Monoclinic Mg3WN4 from first principles

This crystal was built from Mg3MoN4 (C2/m) by replacing Mo by W.

Method
The geometry is from HSE06 (VASP, 520 eV cutoff) under symmetry constraints. Values from r2SCAN (VASP) and the machine-learned potential MACE-MPA-0 follow a separate relaxation.

Computing times, on virtual CPUs of a shared Intel Xeon server
Method | k-points | One run
HSE06 (VASP) | 3×3×3 | 6.3 min on 16 CPUs
r2SCAN (VASP) | 5×5×4 | 3.6 min on 2 CPUs
HSEsol (VASP) | 3×3×2 | 6 min on 4 CPUs
HSE06+BSE (VASP) | 5×5×5 | 32 min on 16 CPUs
MACE-MPA-0 | n/a | under 1 s on 1 CPU
One run is the wall time to compute the 16-atom cell from scratch, at fixed geometry with those k-points, plus any analysis of its bands, orbitals and charges, which differs between methods. Semilocal runs correct the energies, forces and stresses of HSE06 (VASP) for a coarse k-mesh, and a single run's time leaves them out. The time of a method with +BSE in its name includes its semilocal bands and screening, but not the run whose gap it borrows.

Spin-orbit coupling is left out of the properties listed below, though the crystal holds W. The HSE06 k-mesh is coarse, which can put its gap about 0.05 eV off.

Properties
Band gap (eV): HSE06 gives 2.99, r2SCAN gives 2.21
Formation energy (eV/atom): HSE06 gives −0.911, r2SCAN gives −1.086, MACE-MPA-0 gives −0.890
Volume per atom (Å³): HSE06 gives 12.06, r2SCAN gives 12.06, MACE-MPA-0 gives 12.79
Bulk modulus (GPa): MACE-MPA-0 gives 79
Harmonic-mean electron mass (m_e): r2SCAN gives 1.259
Harmonic-mean hole mass (m_e): r2SCAN gives 0.79

In HSE06 the gap is indirect; the valence edge is mainly N p. HLE16 in the program VASP disagrees on the harmonic-mean electron mass, giving 1.636 m_e. Excitons were added by the Bethe-Salpeter equation (HSE06+BSE, in VASP), on r2SCAN bands moved rigidly to the gap of HSE06. In tests, such excitons' binding energies lay 10 to 90% above those of published calculations. The ions are held still. In a polar crystal their screening weakens the real binding, at times severalfold if it is well under 1 eV. The equation's k-mesh and limited bands can put its refractive index 5% off, or 10% near the absorption edge. HSE06's gap is often 1 to 3 eV too narrow in a wide-gap crystal, and about 1 eV in a thin film, which puts the excitons too low by as much, and an index up to 15% too high. In HSE06+BSE, the lowest direct exciton's binding energy is 0.69 eV, the lowest bright exciton's energy is 3.22 eV and the mean refractive index at 589 nm is 2.45. The binding energy counts from the smallest direct gap, and that exciton is dark or weak.

Experiment
A sample of this composition has been made, with a cell that fits Fm-3m (Rom et al., 2023).

Stability
At 0 K, MACE-MPA-0 finds no imaginary vibration at the zone centre.

Structure
{"space_group": "C2/m (No. 12)", "abc_angstrom": [8.915, 7.122, 6.076], "angles": [90, 90.03, 90], "sites": [["N", "4i", 0.1289, 0, 0.6774], ["N", "4i", 0.3649, 0, 0.3628], ["N", "8j", 0.1233, 0.2738, 0.1799], ["Mg", "4i", 0.1142, 0, 0.3242], ["Mg", "8j", 0.3798, 0.2343, 0.1661], ["W", "4i", 0.6609, 0, 0.3325]]}